Relaxed structures: BiSb3Te6

One point defect at a time was put into a sheet of BiSb3Te6: Te vacancy (site 3 of 6); Te vacancy (site 6 of 6). The perfect cell has 20 atoms. Its lattice was held, and the atoms relaxed.

A neutral Te vacancy (site 3 of 6) in a sheet of BiSb3Te6, 20-atom cell, relaxed in LDA (GPAW):
19
Lattice="4.2119 7.3188 0 -8.4239 0 0 0 0 20.4076" pbc="T T F"
Te -4.226 2.504 6.546
Te 0.014 2.504 6.546
Te 2.106 6.018 6.562
Te -2.106 6.105 6.856
Bi -2.106 1.216 8.283
Sb -4.291 4.81 8.297
Sb 0.079 4.81 8.297
Bi -6.318 1.441 8.434
Te -2.106 3.671 10.239
Te -4.208 7.286 10.27
Te -0.004 7.286 10.27
Sb -4.338 2.479 12.064
Sb 0.126 2.479 12.064
Sb 2.106 5.996 12.194
Sb -2.106 6.078 12.197
Te -2.106 1.243 13.586
Te -6.318 1.219 13.841
Te -4.212 4.836 13.864
Te 0 4.836 13.864

A neutral Te vacancy (site 6 of 6) in a sheet of BiSb3Te6, 20-atom cell, relaxed in LDA (GPAW):
19
Lattice="4.2119 7.3188 0 -8.4239 0 0 0 0 20.4076" pbc="T T F"
Te -4.248 2.458 6.538
Te 0.037 2.458 6.538
Te 2.106 6.04 6.578
Te -2.106 6.069 6.551
Sb -4.213 4.859 8.2
Sb 0.001 4.859 8.2
Bi -6.318 1.201 8.345
Bi -2.106 1.261 8.273
Te 2.106 3.708 10.222
Te -4.234 7.249 10.266
Te 0.023 7.249 10.266
Te -2.106 3.692 10.359
Sb -4.234 2.407 12.098
Sb 0.022 2.407 12.098
Sb 2.106 6.081 12.322
Sb -2.106 6.311 12.273
Te -2.106 1.265 13.814
Te -4.151 4.85 13.83
Te -0.061 4.85 13.83
